Relaxed structures: Sc3InN4

In Sc3InN4, one Sc atom in 12 (site 2 of 2) was replaced by Ti or Zr. All runs used one cell of 32 atoms, in which the atoms and the lattice relaxed.

Ti substituting for Sc (site 2 of 2) in Sc3InN4 (I4/mmm), 1 in 12, relaxed in PBEsol (VASP):
{"group": "I4/mmm", "cell": {"a": 6.362, "c": 18.052}, "sites": [["In", "4c", 0, 0.5, 0], ["In", "4e", 0, 0, 0.2516], ["N", "4e", 0, 0, 0.1162], ["N", "4e", 0, 0, 0.3808], ["N", "8f", 0.25, 0.25, 0.25], ["N", "8g", 0, 0.5, 0.1288], ["N", "8h", 0.2419, 0.2419, 0], ["Sc", "2b", 0, 0, 0.5], ["Sc", "4d", 0, 0.5, 0.25], ["Sc", "16m", 0.249, 0.249, 0.1245], ["Ti", "2a", 0, 0, 0]]}

Zr substituting for Sc (site 2 of 2) in Sc3InN4 (I4/mmm), 1 in 12, relaxed in PBEsol (VASP):
{"group": "I4/mmm", "cell": {"a": 6.398, "c": 18.136}, "sites": [["In", "4c", 0, 0.5, 0], ["In", "4e", 0, 0, 0.2501], ["N", "4e", 0, 0, 0.1203], ["N", "4e", 0, 0, 0.3796], ["N", "8f", 0.25, 0.25, 0.25], ["N", "8g", 0, 0.5, 0.1291], ["N", "8h", 0.2481, 0.2481, 0], ["Sc", "2b", 0, 0, 0.5], ["Sc", "4d", 0, 0.5, 0.25], ["Sc", "16m", 0.2487, 0.2487, 0.3738], ["Zr", "2a", 0, 0, 0]]}
